Relaxed structures: ScZrSnC

In ScZrSnC, every Sc atom was replaced by Ti, Y or Hf. Each began in the structure of ScZrSnC, and the atoms and the lattice relaxed within its symmetry.

ScZrSnC (P-6m2), relaxed in optB88-vdW (VASP):
{"group": "P-6m2", "cell": {"a": 3.376, "c": 14.733}, "sites": [["C", "2i", "2/3", "1/3", 0.248], ["Sc", "2g", 0, 0, 0.3326], ["Sn", "1a", 0, 0, 0], ["Sn", "1d", "1/3", "2/3", 0.5], ["Zr", "2h", "1/3", "2/3", 0.166]]}

ScZrSnC (P-6m2), relaxed in BEEF-vdW (VASP):
{"group": "P-6m2", "cell": {"a": 3.377, "c": 14.832}, "sites": [["C", "2i", "2/3", "1/3", 0.2477], ["Sc", "2g", 0, 0, 0.3317], ["Sn", "1a", 0, 0, 0], ["Sn", "1d", "1/3", "2/3", 0.5], ["Zr", "2h", "1/3", "2/3", 0.1662]]}

ScZrSnC (P-6m2), relaxed in r2SCAN+SOC (our DFT code):
{"group": "P-6m2", "cell": {"a": 3.373, "c": 14.712}, "sites": [["C", "2i", "2/3", "1/3", 0.2475], ["Sc", "2g", 0, 0, 0.3325], ["Sn", "1a", 0, 0, 0], ["Sn", "1d", "1/3", "2/3", 0.5], ["Zr", "2h", "1/3", "2/3", 0.1657]]}

TiZrSnC (P-6m2), relaxed in r2SCAN (our DFT code):
{"group": "P-6m2", "cell": {"a": 3.273, "c": 14.211}, "sites": [["C", "2i", "2/3", "1/3", 0.2648], ["Sn", "1a", 0, 0, 0], ["Sn", "1d", "1/3", "2/3", 0.5], ["Ti", "2g", 0, 0, 0.3391], ["Zr", "2h", "1/3", "2/3", 0.1728]]}

TiZrSnC (P-6m2), relaxed in PBEsol (our DFT code):
{"group": "P-6m2", "cell": {"a": 3.241, "c": 14.135}, "sites": [["C", "2i", "2/3", "1/3", 0.2648], ["Sn", "1a", 0, 0, 0], ["Sn", "1d", "1/3", "2/3", 0.5], ["Ti", "2g", 0, 0, 0.3394], ["Zr", "2h", "1/3", "2/3", 0.1729]]}

TiZrSnC (P-6m2), relaxed in BEEF-vdW (VASP):
{"group": "P-6m2", "cell": {"a": 3.281, "c": 14.303}, "sites": [["C", "2i", "2/3", "1/3", 0.2646], ["Sn", "1a", 0, 0, 0], ["Sn", "1d", "1/3", "2/3", 0.5], ["Ti", "2g", 0, 0, 0.3386], ["Zr", "2h", "1/3", "2/3", 0.1732]]}

TiZrSnC (P-6m2), relaxed in r2SCAN+SOC (our DFT code):
{"group": "P-6m2", "cell": {"a": 3.273, "c": 14.207}, "sites": [["C", "2i", "2/3", "1/3", 0.2648], ["Sn", "1a", 0, 0, 0], ["Sn", "1d", "1/3", "2/3", 0.5], ["Ti", "2g", 0, 0, 0.3391], ["Zr", "2h", "1/3", "2/3", 0.1727]]}

TiZrSnC (P-6m2), relaxed in HSE06 (our DFT code):
{"group": "P-6m2", "cell": {"a": 3.257, "c": 14.142}, "sites": [["C", "2i", "2/3", "1/3", 0.265], ["Sn", "1a", 0, 0, 0], ["Sn", "1d", "1/3", "2/3", 0.5], ["Ti", "2g", 0, 0, 0.3389], ["Zr", "2h", "1/3", "2/3", 0.173]]}

YZrSnC (P-6m2), relaxed in PBEsol (our DFT code):
{"group": "P-6m2", "cell": {"a": 3.437, "c": 15.158}, "sites": [["C", "2i", "2/3", "1/3", 0.2331], ["Sn", "1a", 0, 0, 0], ["Sn", "1d", "1/3", "2/3", 0.5], ["Y", "2g", 0, 0, 0.3283], ["Zr", "2h", "1/3", "2/3", 0.1579]]}

YZrSnC (P-6m2), relaxed in BEEF-vdW (VASP):
{"group": "P-6m2", "cell": {"a": 3.481, "c": 15.336}, "sites": [["C", "2i", "2/3", "1/3", 0.2333], ["Sn", "1a", 0, 0, 0], ["Sn", "1d", "1/3", "2/3", 0.5], ["Y", "2g", 0, 0, 0.3282], ["Zr", "2h", "1/3", "2/3", 0.1587]]}

YZrSnC (P-6m2), relaxed in r2SCAN+SOC (our DFT code):
{"group": "P-6m2", "cell": {"a": 3.482, "c": 15.207}, "sites": [["C", "2i", "2/3", "1/3", 0.233], ["Sn", "1a", 0, 0, 0], ["Sn", "1d", "1/3", "2/3", 0.5], ["Y", "2g", 0, 0, 0.3287], ["Zr", "2h", "1/3", "2/3", 0.1578]]}

YZrSnC (P-6m2), relaxed in HSE06 (our DFT code):
{"group": "P-6m2", "cell": {"a": 3.465, "c": 15.205}, "sites": [["C", "2i", "2/3", "1/3", 0.2329], ["Sn", "1a", 0, 0, 0], ["Sn", "1d", "1/3", "2/3", 0.5], ["Y", "2g", 0, 0, 0.3282], ["Zr", "2h", "1/3", "2/3", 0.1578]]}

HfZrSnC (P-6m2), relaxed in PBEsol (our DFT code):
{"group": "P-6m2", "cell": {"a": 3.321, "c": 14.47}, "sites": [["C", "2i", "2/3", "1/3", 0.2543], ["Hf", "2g", 0, 0, 0.3365], ["Sn", "1a", 0, 0, 0], ["Sn", "1d", "1/3", "2/3", 0.5], ["Zr", "2h", "1/3", "2/3", 0.1661]]}

HfZrSnC (P-6m2), relaxed in optB88-vdW (VASP):
{"group": "P-6m2", "cell": {"a": 3.363, "c": 14.556}, "sites": [["C", "2i", "2/3", "1/3", 0.2547], ["Hf", "2g", 0, 0, 0.3362], ["Sn", "1a", 0, 0, 0], ["Sn", "1d", "1/3", "2/3", 0.5], ["Zr", "2h", "1/3", "2/3", 0.1664]]}

HfZrSnC (P-6m2), relaxed in BEEF-vdW (VASP):
{"group": "P-6m2", "cell": {"a": 3.358, "c": 14.646}, "sites": [["C", "2i", "2/3", "1/3", 0.2547], ["Hf", "2g", 0, 0, 0.336], ["Sn", "1a", 0, 0, 0], ["Sn", "1d", "1/3", "2/3", 0.5], ["Zr", "2h", "1/3", "2/3", 0.1666]]}

HfZrSnC (P-6m2), relaxed in r2SCAN+SOC (our DFT code):
{"group": "P-6m2", "cell": {"a": 3.354, "c": 14.513}, "sites": [["C", "2i", "2/3", "1/3", 0.2552], ["Hf", "2g", 0, 0, 0.3367], ["Sn", "1a", 0, 0, 0], ["Sn", "1d", "1/3", "2/3", 0.5], ["Zr", "2h", "1/3", "2/3", 0.1664]]}

HfZrSnC (P-6m2), relaxed in HSE06 (our DFT code):
{"group": "P-6m2", "cell": {"a": 3.349, "c": 14.489}, "sites": [["C", "2i", "2/3", "1/3", 0.2536], ["Hf", "2g", 0, 0, 0.3357], ["Sn", "1a", 0, 0, 0], ["Sn", "1d", "1/3", "2/3", 0.5], ["Zr", "2h", "1/3", "2/3", 0.1663]]}

YZrSnC (P-6m2), held on the lattice of ScZrSnC, relaxed in r2SCAN (our DFT code):
{"group": "P-6m2", "cell": {"a": 3.373, "c": 14.722}, "sites": [["C", "2i", "2/3", "1/3", 0.2343], ["Sn", "1a", 0, 0, 0], ["Sn", "1d", "1/3", "2/3", 0.5], ["Y", "2g", 0, 0, 0.3316], ["Zr", "2h", "1/3", "2/3", 0.1565]]}

YZrSnC (P-6m2), held on the lattice of ScZrSnC, relaxed in PBEsol (our DFT code):
{"group": "P-6m2", "cell": {"a": 3.336, "c": 14.647}, "sites": [["C", "2i", "2/3", "1/3", 0.2344], ["Sn", "1a", 0, 0, 0], ["Sn", "1d", "1/3", "2/3", 0.5], ["Y", "2g", 0, 0, 0.3315], ["Zr", "2h", "1/3", "2/3", 0.1565]]}

YZrSnC (P-6m2), held on the lattice of ScZrSnC, relaxed in BEEF-vdW (VASP):
{"group": "P-6m2", "cell": {"a": 3.377, "c": 14.832}, "sites": [["C", "2i", "2/3", "1/3", 0.2345], ["Sn", "1a", 0, 0, 0], ["Sn", "1d", "1/3", "2/3", 0.5], ["Y", "2g", 0, 0, 0.3312], ["Zr", "2h", "1/3", "2/3", 0.1572]]}

YZrSnC (P-6m2), held on the lattice of ScZrSnC, relaxed in r2SCAN+SOC (our DFT code):
{"group": "P-6m2", "cell": {"a": 3.373, "c": 14.712}, "sites": [["C", "2i", "2/3", "1/3", 0.2343], ["Sn", "1a", 0, 0, 0], ["Sn", "1d", "1/3", "2/3", 0.5], ["Y", "2g", 0, 0, 0.3316], ["Zr", "2h", "1/3", "2/3", 0.1564]]}

YZrSnC (P-6m2), held on the lattice of ScZrSnC, relaxed in HSE06 (our DFT code):
{"group": "P-6m2", "cell": {"a": 3.36, "c": 14.696}, "sites": [["C", "2i", "2/3", "1/3", 0.2342], ["Sn", "1a", 0, 0, 0], ["Sn", "1d", "1/3", "2/3", 0.5], ["Y", "2g", 0, 0, 0.3313], ["Zr", "2h", "1/3", "2/3", 0.1566]]}
